Crystal record: Zr2RuSi2 (C2/m)

The starting structure is a calculated one from the Alexandria database (agm002186720).

We optimised the atoms and lattice with plane-wave r2SCAN in our DFT code, keeping the symmetry. We then ran the hybrid HSE06 (our DFT code) on the result. For comparison we relaxed it with PBEsol (our DFT code) and the machine-learned potential SevenNet-l3i5.

Computing times, on virtual CPUs of a shared AMD EPYC server
Method | k-points | One run
r2SCAN (our DFT code) | 9×9×4 | 77 s on 2 CPUs
r2SCAN (VASP) | 9×9×4 | not given
PBEsol (our DFT code) | 9×9×4 | 76 s on 1 CPU
r2SCAN (our DFT code, second run) | 9×9×4 | 2.5 min on 2 CPUs
HSE06 (our DFT code) | 9×9×4 | 76 s on 8 CPUs
SevenNet-l3i5 | n/a | under 1 s on 1 CPU
One run is the wall time to compute the 10-atom cell from scratch, at fixed geometry with those k-points, plus any analysis of its bands, orbitals and charges, which differs between methods.

HSE06 tends to make a metal's bands too wide and its moments too large, so a GGA is often nearer to measurement. The density of states is a broadened average over interpolated bands, and can be 20% or more from the value at the Fermi level itself.

{"space_group": "C2/m (No. 12)", "abc_angstrom": [10.059, 4.011, 9.551], "angles": [90, 118.35, 90], "sites": [["Si", "4i", 0.6416, 0, 0.0719], ["Si", "4i", 0.5155, 0, 0.3785], ["Zr", "4i", 0.0048, 0, 0.1786], ["Zr", "4i", 0.1849, 0, 0.5997], ["Ru", "4i", 0.2763, 0, 0.1265]]}

Formation energy (eV/atom): r2SCAN gives −0.978, PBEsol gives −0.975, SevenNet-l3i5 gives −0.924
Volume per atom (Å³): r2SCAN gives 16.96, PBEsol gives 16.63, SevenNet-l3i5 gives 17.18
Bulk modulus (GPa): PBEsol gives 172, SevenNet-l3i5 gives 156
Density of states at E_F (states/eV per atom): r2SCAN gives 0.44, HSE06 gives 0.29, PBEsol gives 0.49
Shear modulus (GPa): PBEsol gives 96, SevenNet-l3i5 gives 50
Debye temperature from elasticity (K): PBEsol gives 487, SevenNet-l3i5 gives 358
Highest phonon at Γ (cm⁻¹): PBEsol gives 439, SevenNet-l3i5 gives 394

It has no band gap in r2SCAN, and the states at the Fermi level are mainly Zr d and Ru d. It has none in HSE06 either.

At 0 K, PBEsol finds no imaginary vibration at the zone centre.